Relaxed structures: Ti3CN2

Biaxial strain was applied to Ti3CN2 in the (010) plane. Positive strain is tensile. The atoms and the rest of the lattice relaxed, so that the only stress is the imposed one.

Ti3CN2 (Immm), relaxed in r2SCAN (VASP):
{"group": "Immm", "cell": {"a": 3.017, "b": 4.261, "c": 9.079}, "sites": [["C", "2d", 0, 0.5, 0], ["N", "4j", 0, 0.5, 0.334], ["Ti", "2a", 0, 0, 0], ["Ti", "4i", 0, 0, 0.3362]]}

Ti3CN2 (Immm), -2.4% biaxial strain in the (010) plane, relaxed in r2SCAN (VASP):
{"group": "Immm", "cell": {"a": 2.945, "b": 4.31, "c": 8.86}, "sites": [["C", "2d", 0, 0.5, 0], ["N", "4j", 0, 0.5, 0.3342], ["Ti", "2a", 0, 0, 0], ["Ti", "4i", 0, 0, 0.335]]}

Ti3CN2 (Immm), -2.4% biaxial strain in the (010) plane, relaxed in PBEsol (VASP):
{"group": "Immm", "cell": {"a": 2.921, "b": 4.27, "c": 8.784}, "sites": [["C", "2d", 0, 0.5, 0], ["N", "4j", 0, 0.5, 0.3342], ["Ti", "2a", 0, 0, 0], ["Ti", "4i", 0, 0, 0.3341]]}

Ti3CN2 (Immm), -1.2% biaxial strain in the (010) plane, relaxed in r2SCAN (VASP):
{"group": "Immm", "cell": {"a": 2.981, "b": 4.284, "c": 8.969}, "sites": [["C", "2d", 0, 0.5, 0], ["N", "4j", 0, 0.5, 0.3341], ["Ti", "2a", 0, 0, 0], ["Ti", "4i", 0, 0, 0.3356]]}

Ti3CN2 (Immm), -1.2% biaxial strain in the (010) plane, relaxed in PBEsol (VASP):
{"group": "Immm", "cell": {"a": 2.957, "b": 4.248, "c": 8.892}, "sites": [["C", "2d", 0, 0.5, 0], ["N", "4j", 0, 0.5, 0.3341], ["Ti", "2a", 0, 0, 0], ["Ti", "4i", 0, 0, 0.3345]]}

Ti3CN2 (Immm), +1.2% biaxial strain in the (010) plane, relaxed in r2SCAN (VASP):
{"group": "Immm", "cell": {"a": 3.053, "b": 4.24, "c": 9.186}, "sites": [["C", "2d", 0, 0.5, 0], ["N", "4j", 0, 0.5, 0.334], ["Ti", "2a", 0, 0, 0], ["Ti", "4i", 0, 0, 0.337]]}

Ti3CN2 (Immm), +1.2% biaxial strain in the (010) plane, relaxed in PBEsol (VASP):
{"group": "Immm", "cell": {"a": 3.029, "b": 4.21, "c": 9.108}, "sites": [["C", "2d", 0, 0.5, 0], ["N", "4j", 0, 0.5, 0.334], ["Ti", "2a", 0, 0, 0], ["Ti", "4i", 0, 0, 0.3357]]}

Ti3CN2 (Immm), +2.4% biaxial strain in the (010) plane, relaxed in r2SCAN (VASP):
{"group": "Immm", "cell": {"a": 3.09, "b": 4.219, "c": 9.295}, "sites": [["C", "2d", 0, 0.5, 0], ["N", "4j", 0, 0.5, 0.334], ["Ti", "2a", 0, 0, 0], ["Ti", "4i", 0, 0, 0.3378]]}

Ti3CN2 (Immm), +2.4% biaxial strain in the (010) plane, relaxed in PBEsol (VASP):
{"group": "Immm", "cell": {"a": 3.065, "b": 4.192, "c": 9.216}, "sites": [["C", "2d", 0, 0.5, 0], ["N", "4j", 0, 0.5, 0.334], ["Ti", "2a", 0, 0, 0], ["Ti", "4i", 0, 0, 0.3365]]}

Ti3CN2 (Immm), +2.4% biaxial strain in the (010) plane, other dimensions held, relaxed in r2SCAN (VASP):
{"group": "Immm", "cell": {"a": 3.09, "b": 4.261, "c": 9.295}, "sites": [["C", "2d", 0, 0.5, 0], ["N", "4j", 0, 0.5, 0.3342], ["Ti", "2a", 0, 0, 0], ["Ti", "4i", 0, 0, 0.3376]]}

Ti3CN2 (Immm), +2.4% biaxial strain in the (010) plane, other dimensions held, relaxed in PBEsol (VASP):
{"group": "Immm", "cell": {"a": 3.065, "b": 4.229, "c": 9.216}, "sites": [["C", "2d", 0, 0.5, 0], ["N", "4j", 0, 0.5, 0.3341], ["Ti", "2a", 0, 0, 0], ["Ti", "4i", 0, 0, 0.3364]]}
